Relaxed structures: SnSi2

In SnSi2, one Sn atom in 12 (site 3 of 4) was replaced by Ga, In or Sb. All runs used one cell of 36 atoms, in which the atoms and the lattice relaxed.

Ga substituting for Sn (site 3 of 4) in SnSi2 (Cm), 1 in 12, relaxed in PBEsol:
36
Lattice="7.5777 -6.0518 0.0037 7.5777 6.0518 0.0037 -2.6765 0 9.4151" pbc="T T T"
Si 11.199 -2.017 0.938
Si 3.618 0.007 0.919
Si 11.195 2.01 0.923
Si 7.721 -4.027 1.258
Si 7.721 -0.008 1.258
Si 7.721 4.035 1.262
Si 8.969 -2.017 1.838
Si 1.382 0.003 1.797
Si 8.96 2.014 1.801
Si 5.534 -4.019 2.383
Si 5.534 -0.016 2.383
Si 5.541 4.035 2.377
Si 5.438 -2.017 3.739
Si 12.932 0.001 3.677
Si 5.354 2.016 3.673
Sn 1.911 -0.001 4.318
Sn 9.488 2.018 4.321
Sn 9.326 -2.017 4.402
Si 3.37 -2.017 4.866
Si 10.893 -0.043 4.857
Si 3.316 2.06 4.853
Ga 6.997 -2.017 5.587
Sn -0.533 0.037 5.625
Sn 7.045 1.98 5.629
Si 6.794 -3.901 7.07
Si 6.794 -0.134 7.07
Si 6.777 4.035 7.144
Sn 3.545 -2.017 7.447
Sn 11.114 0.013 7.437
Sn 3.536 2.004 7.433
Si 4.848 -4.034 8.327
Si 4.848 0 8.327
Si 4.797 4.035 8.34
Sn 1.134 -2.017 8.788
Sn 8.689 -0.01 8.771
Sn 1.111 2.027 8.768

In substituting for Sn (site 3 of 4) in SnSi2 (Cm), 1 in 12, relaxed in PBEsol:
36
Lattice="7.6021 -6.0715 0.0018 7.6021 6.0715 0.0018 -2.6875 0 9.4661" pbc="T T T"
Si 11.24 -2.024 0.922
Si 3.627 0.008 0.917
Si 11.229 2.016 0.919
Si 7.736 -4.04 1.276
Si 7.736 -0.007 1.276
Si 7.744 4.048 1.264
Si 9.007 -2.024 1.815
Si 1.385 0.003 1.808
Si 8.987 2.021 1.81
Si 5.538 -4.035 2.377
Si 5.538 -0.012 2.377
Si 5.555 4.048 2.389
Si 5.37 -2.024 3.677
Si 12.986 0.012 3.689
Si 5.383 2.012 3.687
Sn 1.913 0.006 4.337
Sn 9.515 2.018 4.339
Sn 9.47 -2.024 4.357
Si 3.355 -2.024 4.891
Si 10.958 -0.019 4.881
Si 3.356 2.043 4.879
In 7.041 -2.024 5.613
Sn -0.532 0.028 5.651
Sn 7.07 1.996 5.653
Si 6.79 -4.013 7.194
Si 6.79 -0.035 7.194
Si 6.802 4.048 7.176
Sn 3.563 -2.024 7.485
Sn 11.145 0 7.472
Sn 3.543 2.024 7.47
Si 4.823 -4.062 8.4
Si 4.823 0.014 8.4
Si 4.819 4.048 8.381
Sn 1.138 -2.024 8.832
Sn 8.729 -0.001 8.826
Sn 1.127 2.025 8.824

Sb substituting for Sn (site 3 of 4) in SnSi2 (Cm), 1 in 12, relaxed in PBEsol:
36
Lattice="7.5442 -6.203 0.0003 7.5442 6.203 0.0003 -2.6689 0 9.3509" pbc="T T T"
Si 11.124 -2.068 0.929
Si 3.59 -0.016 0.93
Si 11.134 2.084 0.93
Si 7.684 -4.143 1.258
Si 7.684 0.008 1.258
Si 7.678 4.135 1.273
Si 8.845 -2.068 1.739
Si 1.324 -0.003 1.749
Si 8.868 2.071 1.749
Si 5.517 -4.149 2.377
Si 5.517 0.013 2.377
Si 5.498 4.135 2.369
Si 5.329 -2.068 3.599
Si 12.873 -0.01 3.607
Si 5.329 2.078 3.607
Sn 9.517 -2.068 4.217
Sn 1.913 -0.001 4.247
Sn 9.458 2.068 4.248
Si 3.307 -2.068 4.818
Si 10.858 0.02 4.844
Si 3.314 2.048 4.843
Sb 7.038 -2.068 5.588
Sn -0.528 -0.015 5.558
Sn 7.017 2.083 5.558
Si 6.764 -4.169 7.086
Si 6.764 0.033 7.086
Si 6.756 4.135 7.08
Sn 3.526 -2.068 7.396
Sn 11.09 -0.004 7.425
Sn 3.546 2.072 7.424
Si 4.755 -4.122 8.268
Si 4.755 -0.013 8.268
Si 4.766 4.135 8.286
Sn 1.124 -2.068 8.764
Sn 8.679 0.003 8.786
Sn 1.135 2.065 8.786
